Relaxed structures: Rb8Ag4As4SeS15

A second Se atom was put on S sites at different distances from the first, in Se-doped Rb2AgAsS4. All runs used one cell of 32 atoms, in which the atoms and the lattice relaxed.

Rb8Ag4As4SeS15 (P1), relaxed in HSE06:
32
Lattice="4.2534 6.5878 0.0139 3.2698 2.5083 -10.5065 -9.4403 6.7321 -0.1409" pbc="T T T"
Rb -3.442 7.164 -9.561
S 2.169 10.417 -9.568
S -4.689 10.503 -9.58
Rb 3.503 7.079 -9.483
S -1.593 11.641 -8.259
S 1.026 4.906 -8.249
As -1.033 4.317 -7.771
As -3.624 10.982 -7.777
Rb -0.048 8.633 -7.479
Rb -6.861 8.699 -7.289
S -1.993 5.954 -6.713
S -4.612 12.578 -6.669
S -3.525 9.181 -6.565
S 3.282 9.097 -6.544
Ag 2.299 5.547 -6.214
Ag -0.222 12.066 -6.189
Ag -1.521 3.561 -4.352
Ag -4.236 10.299 -4.409
S -5.25 6.793 -4.105
Se 0.076 9.904 -4.111
S 1.613 6.646 -4.042
S 2.684 3.237 -3.899
Rb -1.904 7.082 -3.421
Rb 4.954 7.126 -3.28
As -5.196 5.003 -2.878
As 1.725 4.856 -2.812
S -2.982 10.975 -2.369
S -0.316 4.221 -2.305
S -4.1 5.428 -1.08
Rb 1.475 8.661 -1.054
Rb -5.377 8.752 -1.106
S 2.791 5.353 -1.016

Rb8Ag4As4SeS15 (P1), relaxed in PBEsol:
32
Lattice="4.2263 6.4509 0.0135 3.342 2.3967 -10.188 -9.2605 6.5149 0.0044" pbc="T T T"
S 2.25 10.099 -9.279
Rb -3.27 6.907 -9.172
Rb 3.586 6.872 -9.156
S -4.515 10.144 -9.214
S 1.18 4.682 -7.95
S -1.375 11.265 -7.906
As 3.324 10.558 -7.46
As -3.413 10.586 -7.412
Rb 0.12 8.305 -7.208
Rb -6.594 8.316 -6.928
S -1.842 5.758 -6.379
S 3.357 8.727 -6.246
S -3.332 8.767 -6.197
S -4.383 12.173 -6.231
Ag 2.427 5.395 -6.002
Ag -0.016 11.737 -5.917
Ag -1.505 3.433 -4.17
Ag -4.155 10.03 -4.187
S 1.669 6.594 -3.952
S -5.1 6.676 -3.957
Se 0.152 9.616 -3.974
S 2.68 3.142 -3.833
Rb -1.856 6.963 -3.218
Rb 4.911 7.038 -3.144
As 1.748 4.783 -2.716
As -5.081 4.872 -2.716
S -0.315 4.162 -2.207
S -2.91 10.705 -2.208
Rb -5.224 8.501 -0.973
Rb 1.527 8.459 -0.98
S -3.962 5.283 -0.914
S 2.842 5.253 -0.915

Rb8Ag4As4SeS15 (P1), relaxed in r2SCAN:
32
Lattice="4.2498 6.5351 -0.0033 3.3586 2.4562 -10.3188 -9.3832 6.6467 -0.0278" pbc="T T T"
S 2.229 10.296 -9.419
S -4.604 10.353 -9.374
Rb 3.563 6.991 -9.276
Rb -3.341 7.056 -9.29
S 1.119 4.813 -8.083
S -1.481 11.482 -8.068
As 3.307 10.742 -7.607
As -3.511 10.8 -7.573
Rb 0.06 8.463 -7.319
Rb -6.727 8.507 -7.092
S -1.88 5.825 -6.474
S 3.37 8.92 -6.401
S -3.407 8.989 -6.362
S -4.477 12.379 -6.401
Ag 2.403 5.432 -6.069
Ag -0.102 11.926 -6.04
Ag -1.512 3.558 -4.261
Ag -4.198 10.227 -4.276
S 1.649 6.648 -3.966
S -5.187 6.757 -3.979
Se 0.117 9.801 -4.011
S 2.691 3.242 -3.89
Rb -1.878 7.073 -3.242
Rb 4.958 7.131 -3.199
As 1.754 4.847 -2.74
As -5.138 4.963 -2.743
S -2.931 10.868 -2.251
S -0.29 4.198 -2.232
Rb 1.533 8.583 -1.035
Rb -5.305 8.656 -1.04
S 2.844 5.306 -0.942
S -4.028 5.377 -0.943

Rb8Ag4As4SeS15 (P1), relaxed in r2SCAN+D3(BJ):
32
Lattice="4.2184 6.4779 -0.0281 3.4134 2.4226 -10.1512 -9.2582 6.5529 0.0617" pbc="T T T"
S 2.273 10.195 -9.299
S -4.482 10.222 -9.207
Rb 3.592 6.926 -9.119
Rb -3.218 6.971 -9.062
S 1.202 4.753 -7.953
S -1.346 11.322 -7.921
As 3.373 10.613 -7.494
As -3.369 10.651 -7.414
Rb 0.162 8.32 -7.203
Rb -6.557 8.358 -6.963
S -1.751 5.734 -6.283
S 3.44 8.789 -6.3
S -3.274 8.842 -6.207
S -4.294 12.234 -6.218
Ag 2.486 5.339 -5.94
Ag 0.004 11.795 -5.9
Ag -1.51 3.568 -4.198
Ag -4.111 10.12 -4.166
S 2.668 3.216 -3.868
S 1.656 6.61 -3.893
S -5.089 6.692 -3.851
Se 0.125 9.667 -3.921
Rb -1.828 7.03 -3.054
Rb 4.928 7.112 -3.131
As 1.759 4.808 -2.679
As -5.049 4.898 -2.617
S -0.272 4.15 -2.167
S -2.87 10.762 -2.141
Rb -5.196 8.536 -0.979
Rb 1.579 8.481 -1.022
S 2.869 5.245 -0.887
S -3.924 5.299 -0.823

Rb4Ag2As2SeS7 (P1), close pair, relaxed in HSE06:
32
Lattice="4.2531 6.5937 0.0232 3.2702 2.4962 -10.5313 -9.4778 6.7632 -0.1372" pbc="T T T"
Rb -3.477 7.179 -9.584
S 2.137 10.412 -9.578
S -4.714 10.53 -9.584
Rb 3.504 7.082 -9.497
S 1.007 4.871 -8.298
S -1.615 11.662 -8.257
As -1.058 4.315 -7.797
As -3.645 10.997 -7.78
Rb -0.076 8.651 -7.484
Rb -6.898 8.716 -7.265
S -2.009 5.967 -6.755
S -4.636 12.58 -6.653
S -3.552 9.195 -6.57
S 3.255 9.107 -6.548
Ag 2.318 5.552 -6.315
Ag -0.231 12.077 -6.184
Ag -4.274 10.336 -4.422
Ag -1.518 3.522 -4.344
S -5.286 6.819 -4.118
Se 1.602 6.76 -4.102
Se 0.052 9.945 -4.114
S -6.785 9.977 -4.006
Rb -1.952 7.091 -3.444
Rb 4.996 7.118 -3.218
As -5.228 5.031 -2.888
As 1.723 4.836 -2.799
S -3.009 10.989 -2.371
S -0.323 4.207 -2.3
S -4.137 5.459 -1.088
Rb -5.391 8.784 -1.085
S 2.782 5.347 -1.002
Rb 1.433 8.705 -1.034

Rb4Ag2As2SeS7 (P1), close pair, relaxed in PBEsol:
32
Lattice="4.2131 6.4313 0.004 3.3251 2.4095 -10.2477 -9.3246 6.5555 -0.0299" pbc="T T T"
S 2.178 10.102 -9.358
Rb -3.34 6.951 -9.262
S -4.587 10.2 -9.284
Rb 3.566 6.883 -9.226
S 1.129 4.676 -8.038
S -1.453 11.331 -7.964
As -3.483 10.625 -7.479
As 3.248 10.574 -7.538
Rb 0.045 8.357 -7.303
Rb -6.681 8.373 -6.959
S -1.899 5.817 -6.486
S 3.287 8.738 -6.326
S -3.396 8.798 -6.278
S -4.47 12.178 -6.258
Ag 2.407 5.433 -6.146
Ag -0.073 11.761 -5.972
Ag -4.221 10.068 -4.261
Ag -1.504 3.322 -4.168
S -5.158 6.717 -3.995
Se 1.652 6.706 -4.029
Se 0.106 9.656 -4.048
S -6.632 9.651 -3.837
Rb -1.901 6.94 -3.298
Rb 4.955 6.986 -3.075
As -5.125 4.91 -2.759
As 1.741 4.745 -2.727
S -2.954 10.681 -2.266
S -0.33 4.126 -2.227
S -4.013 5.32 -0.952
Rb -5.261 8.542 -0.986
Rb 1.445 8.486 -0.987
S 2.814 5.241 -0.919

Rb4Ag2As2SeS7 (P1), close pair, relaxed in r2SCAN:
32
Lattice="4.2423 6.5375 -0.0053 3.3512 2.4621 -10.3553 -9.4266 6.6883 -0.042" pbc="T T T"
S 2.181 10.315 -9.463
S -4.645 10.408 -9.405
Rb 3.554 7.009 -9.308
Rb -3.388 7.097 -9.34
S 1.09 4.798 -8.145
S -1.523 11.541 -8.092
As 3.26 10.77 -7.653
As -3.549 10.843 -7.604
Rb 0.012 8.513 -7.368
Rb -6.781 8.556 -7.097
S -1.909 5.869 -6.542
S 3.321 8.95 -6.442
S -3.445 9.029 -6.4
S -4.523 12.407 -6.41
Ag 2.408 5.449 -6.18
Ag -0.128 11.96 -6.061
Ag -1.504 3.498 -4.258
Ag -4.246 10.276 -4.313
S -5.231 6.794 -3.999
Se 1.635 6.755 -4.038
Se 0.086 9.853 -4.046
S 2.697 3.213 -3.867
Rb -1.92 7.078 -3.293
Rb 5 7.108 -3.134
As -5.172 4.999 -2.766
As 1.748 4.82 -2.736
S -2.964 10.878 -2.277
S -0.303 4.181 -2.235
S -4.066 5.414 -0.963
Rb 1.472 8.629 -1.032
Rb -5.323 8.697 -1.037
S 2.827 5.299 -0.936

Rb4Ag2As2SeS7 (P1), close pair, relaxed in r2SCAN+D3(BJ):
32
Lattice="4.2248 6.5048 -0.0173 3.4286 2.4096 -10.1531 -9.2845 6.588 0.0844" pbc="T T T"
S 2.272 10.222 -9.28
S -4.473 10.256 -9.183
Rb 3.594 6.937 -9.103
Rb -3.226 6.99 -9.042
S 1.207 4.73 -7.958
S -1.33 11.342 -7.892
As 3.379 10.638 -7.477
As -3.356 10.68 -7.39
Rb 0.165 8.337 -7.18
Rb -6.563 8.37 -6.942
S -1.747 5.742 -6.284
S 3.443 8.818 -6.279
S -3.281 8.873 -6.176
S -4.279 12.267 -6.195
Ag 2.55 5.278 -5.978
Ag 0.018 11.828 -5.865
Ag -1.536 3.55 -4.183
Ag -4.132 10.181 -4.147
Se 1.657 6.734 -3.957
S 2.675 3.218 -3.856
Se 0.093 9.722 -3.883
S -5.11 6.726 -3.845
Rb -1.858 7.048 -3.052
Rb 4.977 7.139 -3.078
As 1.752 4.802 -2.662
As -5.08 4.938 -2.601
S -0.283 4.146 -2.158
S -2.893 10.822 -2.113
Rb 1.558 8.537 -0.986
Rb -5.194 8.581 -0.953
S 2.858 5.245 -0.87
S -3.953 5.34 -0.808

Rb4Ag2As2SeS7 (P1), middle pair, relaxed in HSE06:
32
Lattice="4.2528 6.5941 0.0223 3.2633 2.5024 -10.5385 -9.4706 6.7596 -0.1457" pbc="T T T"
Rb -3.491 7.173 -9.619
S 2.154 10.442 -9.603
S -4.712 10.515 -9.598
Rb 3.528 7.053 -9.518
S 1.009 4.93 -8.283
S -1.628 11.68 -8.275
As -1.056 4.351 -7.814
As -3.651 10.995 -7.792
Rb -0.116 8.665 -7.576
Rb -6.869 8.723 -7.279
S -2.025 5.994 -6.776
S -4.65 12.575 -6.673
S -3.54 9.194 -6.582
Se 3.263 9.003 -6.505
Ag 2.263 5.598 -6.25
Ag -0.24 12.073 -6.2
Ag -4.284 10.328 -4.436
Ag -1.545 3.564 -4.267
S -5.279 6.813 -4.123
Se 0.061 9.947 -4.149
S 1.626 6.647 -4.047
S 2.677 3.222 -3.864
Rb -1.918 7.11 -3.475
Rb 4.964 7.112 -3.271
As -5.224 5.02 -2.902
As 1.734 4.866 -2.802
S -3.008 10.982 -2.392
S -0.314 4.272 -2.268
S -4.128 5.436 -1.103
Rb 1.458 8.673 -1.052
Rb -5.394 8.773 -1.106
S 2.809 5.374 -1.014

Rb4Ag2As2SeS7 (P1), middle pair, relaxed in PBEsol:
32
Lattice="4.214 6.4272 0 3.3139 2.4222 -10.2606 -9.3207 6.5478 -0.0486" pbc="T T T"
S 2.198 10.118 -9.391
Rb -3.361 6.939 -9.313
Rb 3.59 6.855 -9.259
S -4.594 10.181 -9.316
S 1.128 4.741 -8.028
S -1.478 11.351 -7.998
As -0.966 4.177 -7.563
As -3.498 10.617 -7.508
Rb -0.008 8.376 -7.411
Rb -6.673 8.394 -6.983
S -1.92 5.847 -6.519
Se 3.287 8.623 -6.282
S -3.392 8.79 -6.309
S -4.489 12.165 -6.289
Ag 2.347 5.542 -6.101
Ag -0.086 11.761 -6.01
Ag -4.24 10.056 -4.295
Ag -1.518 3.408 -4.103
Se 0.131 9.653 -4.105
S 1.672 6.58 -3.962
S -5.159 6.701 -4.011
S -6.642 9.64 -3.84
Rb -1.884 6.972 -3.333
Rb 4.92 6.976 -3.122
As -5.123 4.885 -2.789
As 1.76 4.766 -2.724
S -2.953 10.654 -2.304
S -0.318 4.198 -2.195
S -4.008 5.285 -0.982
Rb -5.265 8.516 -1.015
Rb 1.473 8.451 -1.014
S 2.849 5.256 -0.922

Rb4Ag2As2SeS7 (P1), middle pair, relaxed in r2SCAN:
32
Lattice="4.2436 6.5363 -0.0041 3.3446 2.465 -10.3641 -9.4241 6.6838 -0.0497" pbc="T T T"
S 2.2 10.336 -9.483
Rb -3.403 7.085 -9.372
S -4.645 10.384 -9.421
Rb 3.583 6.972 -9.335
S 1.093 4.853 -8.135
S -1.541 11.552 -8.111
As -0.978 4.264 -7.664
As -3.558 10.832 -7.617
Rb -0.03 8.524 -7.457
Rb -6.76 8.56 -7.105
S -1.922 5.89 -6.558
Se 3.329 8.842 -6.387
S -3.437 9.019 -6.414
S -4.54 12.388 -6.426
Ag 2.347 5.52 -6.122
Ag -0.137 11.954 -6.081
Ag -4.26 10.268 -4.33
Ag -1.536 3.562 -4.19
Se 0.094 9.845 -4.079
S 1.657 6.646 -3.97
S -5.227 6.782 -4.009
S 2.684 3.22 -3.861
Rb -1.899 7.099 -3.311
Rb 4.968 7.106 -3.183
As -5.171 4.981 -2.784
As 1.763 4.848 -2.738
S -2.965 10.866 -2.299
S -0.292 4.243 -2.208
Rb 1.5 8.594 -1.051
Rb -5.331 8.684 -1.056
S -4.06 5.389 -0.982
S 2.858 5.318 -0.943

Rb4Ag2As2SeS7 (P1), middle pair, relaxed in r2SCAN+D3(BJ):
32
Lattice="4.2236 6.4993 -0.0199 3.4191 2.4177 -10.1625 -9.2844 6.5844 0.07" pbc="T T T"
S 2.283 10.243 -9.308
S -4.482 10.237 -9.204
Rb 3.622 6.906 -9.143
Rb -3.244 6.984 -9.074
S 1.208 4.776 -7.961
S -1.351 11.353 -7.918
As 3.38 10.664 -7.501
As -3.37 10.668 -7.409
Rb 0.116 8.35 -7.255
Rb -6.554 8.384 -6.949
S -1.757 5.76 -6.295
Se 3.437 8.709 -6.233
S -3.279 8.863 -6.197
S -4.295 12.252 -6.215
Ag 2.496 5.377 -5.949
Ag 0.005 11.825 -5.893
Ag -4.148 10.172 -4.172
Ag -1.559 3.641 -4.148
S 2.664 3.22 -3.852
S 1.666 6.623 -3.891
S -5.113 6.71 -3.858
Se 0.104 9.71 -3.921
Rb -1.851 7.073 -3.057
Rb 4.939 7.131 -3.107
As 1.765 4.824 -2.672
As -5.082 4.917 -2.622
S -0.274 4.198 -2.147
S -2.897 10.801 -2.14
Rb 1.58 8.507 -1.02
Rb -5.208 8.567 -0.975
S 2.882 5.259 -0.882
S -3.952 5.315 -0.829

Rb4Ag2As2SeS7 (P1), far pair, relaxed in HSE06:
32
Lattice="4.2967 6.6049 0.0406 3.2834 2.485 -10.5377 -9.4682 6.7053 -0.1297" pbc="T T T"
Rb -3.369 7.168 -9.575
S -4.727 10.428 -9.576
Rb 3.531 7.06 -9.506
S 2.231 10.403 -9.516
Se -1.481 11.549 -8.317
S 1.056 4.876 -8.249
As -0.996 4.282 -7.757
As -3.662 10.91 -7.773
Rb 0.066 8.535 -7.359
Rb -6.872 8.616 -7.317
S -1.946 5.92 -6.687
S -4.62 12.543 -6.697
S -3.579 9.132 -6.529
S 3.368 9.088 -6.494
Ag 2.338 5.483 -6.199
Ag -0.121 12.062 -6.15
Ag -1.564 3.573 -4.354
Ag -4.23 10.296 -4.376
S 1.61 6.666 -4.064
S -5.272 6.775 -4.136
Se 0.089 9.885 -4.051
S 2.692 3.281 -3.948
Rb -1.925 7.091 -3.398
Rb 4.965 7.166 -3.339
As -5.229 4.998 -2.89
As 1.718 4.878 -2.835
S -0.316 4.227 -2.32
S -2.978 11.004 -2.347
Rb -5.452 8.74 -1.158
S -4.126 5.443 -1.102
S 2.79 5.362 -1.04
Rb 1.506 8.677 -1.01

Rb4Ag2As2SeS7 (P1), far pair, relaxed in PBEsol:
32
Lattice="4.2818 6.4996 0.0469 3.3682 2.3717 -10.1975 -9.2621 6.485 0.0359" pbc="T T T"
Rb 3.619 6.867 -9.163
S -4.497 10.076 -9.17
S 2.343 10.132 -9.18
Rb -3.152 6.911 -9.127
S 1.241 4.669 -7.928
Se -1.184 11.125 -7.933
As -0.823 4.065 -7.43
As -3.388 10.526 -7.372
Rb -6.557 8.236 -6.952
Rb 0.294 8.178 -7.012
S -1.752 5.695 -6.281
S -4.315 12.184 -6.262
S 3.499 8.743 -6.166
S -3.356 8.738 -6.106
Ag 2.533 5.281 -5.95
Ag 0.129 11.749 -5.829
Ag -1.591 3.53 -4.211
Ag -4.115 10.044 -4.106
S -5.109 6.643 -3.978
S 1.676 6.633 -3.984
S 2.688 3.227 -3.914
Se 0.161 9.589 -3.84
Rb 4.922 7.139 -3.23
Rb -1.885 6.986 -3.143
As 1.727 4.828 -2.745
As -5.114 4.862 -2.7
S -0.32 4.17 -2.235
S -2.904 10.797 -2.141
Rb -5.29 8.497 -1.014
S -3.984 5.308 -0.914
S 2.833 5.271 -0.947
Rb 1.596 8.503 -0.92

Rb4Ag2As2SeS7 (P1), far pair, relaxed in r2SCAN:
32
Lattice="4.2912 6.5565 0.0163 3.3673 2.4472 -10.3516 -9.4111 6.6269 -0.0286" pbc="T T T"
S -4.643 10.302 -9.378
S 2.287 10.307 -9.381
Rb 3.587 6.989 -9.31
Rb -3.258 7.078 -9.307
S 1.147 4.806 -8.096
Se -1.365 11.403 -8.138
As -0.905 4.189 -7.598
As -3.548 10.751 -7.579
Rb 0.171 8.386 -7.208
Rb -6.744 8.458 -7.134
S -1.831 5.804 -6.448
S 3.455 8.929 -6.371
S -4.479 12.373 -6.443
S -3.464 8.961 -6.337
Ag 2.447 5.385 -6.07
Ag -0.004 11.952 -6.007
Ag -1.576 3.59 -4.284
Ag -4.188 10.227 -4.247
S -5.216 6.742 -4.014
S 1.637 6.667 -3.999
Se 0.113 9.785 -3.961
S 2.7 3.286 -3.946
Rb 4.96 7.178 -3.27
Rb -1.903 7.078 -3.225
As 1.74 4.867 -2.775
As -5.177 4.961 -2.757
S -0.294 4.193 -2.261
S -2.938 10.917 -2.23
Rb -5.389 8.651 -1.105
S 2.835 5.317 -0.979
S -4.052 5.397 -0.972
Rb 1.564 8.604 -1.009

Rb4Ag2As2SeS7 (P1), far pair, relaxed in r2SCAN+D3(BJ):
32
Lattice="4.2525 6.4901 -0.0171 3.4116 2.4264 -10.1882 -9.2968 6.5407 0.0417" pbc="T T T"
S 2.309 10.209 -9.288
Rb 3.607 6.931 -9.158
S -4.543 10.189 -9.233
Rb -3.151 7.009 -9.1
S 1.218 4.75 -7.986
Se -1.257 11.271 -8.007
As -0.824 4.131 -7.479
As -3.429 10.617 -7.44
Rb 0.245 8.265 -7.141
Rb -6.598 8.325 -7.014
S -1.713 5.736 -6.285
S 3.498 8.804 -6.295
S -4.329 12.23 -6.27
S -3.344 8.823 -6.209
Ag 2.498 5.316 -5.959
Ag 0.089 11.826 -5.884
Ag -1.565 3.595 -4.226
Ag -4.124 10.127 -4.162
S 2.669 3.246 -3.915
S 1.645 6.627 -3.929
S -5.136 6.683 -3.894
Se 0.116 9.659 -3.905
Rb 4.929 7.14 -3.186
Rb -1.863 7.042 -3.064
As 1.742 4.824 -2.715
As -5.095 4.899 -2.645
S -0.284 4.153 -2.198
S -2.887 10.791 -2.14
Rb -5.295 8.536 -1.062
Rb 1.594 8.497 -1.02
S -3.952 5.32 -0.867
S 2.856 5.254 -0.925

Rb2AgAsS4 (P1), relaxed in HSE06:
32
Lattice="4.2516 6.5689 0.0208 3.2671 2.4908 -10.4881 -9.3957 6.6864 -0.1292" pbc="T T T"
S -4.656 10.419 -9.574
Rb -3.354 7.11 -9.549
Rb 3.47 7.052 -9.474
S 2.168 10.36 -9.5
S -1.54 11.513 -8.277
S 1.032 4.884 -8.223
As -3.582 10.895 -7.776
As -1.01 4.267 -7.722
Rb -6.826 8.644 -7.311
Rb -0.003 8.585 -7.237
S -4.545 12.504 -6.671
S -1.973 5.877 -6.619
S -3.497 9.099 -6.553
S 3.326 9.04 -6.479
Ag 2.33 5.504 -6.193
Ag -0.241 12.131 -6.246
Ag -4.208 10.243 -4.404
Ag -1.634 3.615 -4.35
S -5.204 6.706 -4.118
S 1.622 6.647 -4.042
S 0.096 9.87 -3.98
S 2.667 3.241 -3.924
Rb -1.875 7.161 -3.36
Rb 4.95 7.101 -3.284
As -0.867 11.479 -2.875
As 1.705 4.852 -2.82
S -2.909 10.86 -2.374
S -0.337 4.234 -2.32
S -4.045 5.386 -1.098
Rb -5.347 8.696 -1.122
S 2.779 5.327 -1.022
Rb 1.476 8.636 -1.049

Rb2AgAsS4 (P1), relaxed in PBEsol:
32
Lattice="4.2334 6.465 0.0251 3.362 2.3737 -10.1344 -9.1888 6.4724 0.049" pbc="T T T"
S -4.422 10.075 -9.153
S 2.289 10.071 -9.165
Rb -3.145 6.857 -9.091
Rb 3.566 6.853 -9.102
S 1.223 4.66 -7.892
S -1.255 11.131 -7.855
As -3.313 10.515 -7.353
As 3.398 10.511 -7.366
Rb -6.502 8.248 -6.911
Rb 0.208 8.245 -6.925
S -1.775 5.667 -6.235
S -4.253 12.135 -6.197
S -3.27 8.705 -6.121
S 3.441 8.701 -6.133
Ag 2.507 5.298 -5.926
Ag 0.031 11.765 -5.888
Ag -1.622 3.543 -4.171
Ag -4.101 10.012 -4.134
S 2.659 3.176 -3.862
S -5.035 6.611 -3.927
S 1.677 6.607 -3.939
S 0.182 9.646 -3.827
Rb -1.802 7.067 -3.137
Rb 4.909 7.062 -3.148
As -4.991 4.8 -2.695
As 1.72 4.796 -2.707
S -0.338 4.182 -2.205
S -2.816 10.65 -2.168
Rb -5.159 8.458 -0.957
Rb 1.552 8.454 -0.97
S -3.882 5.24 -0.896
S 2.829 5.237 -0.907

Rb2AgAsS4 (P1), relaxed in r2SCAN:
32
Lattice="4.2538 6.5299 0.0041 3.3721 2.4351 -10.2828 -9.3259 6.5983 0.0036" pbc="T T T"
S 2.256 10.241 -9.332
S -4.534 10.274 -9.332
Rb -3.238 7 -9.244
Rb 3.552 6.966 -9.243
S 1.146 4.789 -8.043
S -1.391 11.355 -8.039
As -3.433 10.716 -7.535
As 3.357 10.682 -7.535
Rb -6.657 8.44 -7.078
Rb 0.132 8.407 -7.081
S -1.838 5.751 -6.375
S -4.376 12.315 -6.371
S -3.354 8.913 -6.312
S 3.435 8.878 -6.312
Ag 2.459 5.378 -6.032
Ag -0.074 11.94 -6.028
Ag -1.624 3.622 -4.247
Ag -4.162 10.187 -4.243
S -5.135 6.685 -3.964
S 1.655 6.651 -3.963
S 2.675 3.248 -3.903
S 0.139 9.813 -3.901
Rb 4.958 7.123 -3.195
Rb -1.833 7.158 -3.197
As 1.733 4.847 -2.74
As -5.057 4.881 -2.741
S -0.309 4.21 -2.236
S -2.845 10.773 -2.232
Rb -5.251 8.598 -1.031
Rb 1.538 8.563 -1.032
S -3.956 5.323 -0.944
S 2.834 5.289 -0.943

Rb2AgAsS4 (started in P1), relaxed in r2SCAN+D3(BJ):
{"group": "P-1", "cell": {"a": 7.727, "b": 10.92, "c": 11.28, "alpha": 80.7, "beta": 87.84, "gamma": 69.55}, "sites": [["Ag", "2i", 0.0348, 0.4155, 0.1496], ["Ag", "2i", 0.4653, 0.5844, 0.3505], ["As", "2i", 0.2322, 0.2644, 0.8598], ["As", "2i", 0.2678, 0.7356, 0.6402], ["Rb", "2i", 0.0624, 0.8982, 0.3075], ["Rb", "2i", 0.2319, 0.3052, 0.4807], ["Rb", "2i", 0.268, 0.6947, 0.0193], ["Rb", "2i", 0.4376, 0.1018, 0.1925], ["S", "2i", 0.0121, 0.6148, 0.2498], ["S", "2i", 0.0244, 0.7847, 0.7537], ["S", "2i", 0.191, 0.0863, 0.9468], ["S", "2i", 0.2246, 0.6187, 0.5113], ["S", "2i", 0.2756, 0.3811, 0.9888], ["S", "2i", 0.309, 0.9137, 0.5532], ["S", "2i", 0.4755, 0.2153, 0.7462], ["S", "2i", 0.4879, 0.3852, 0.2502]]}
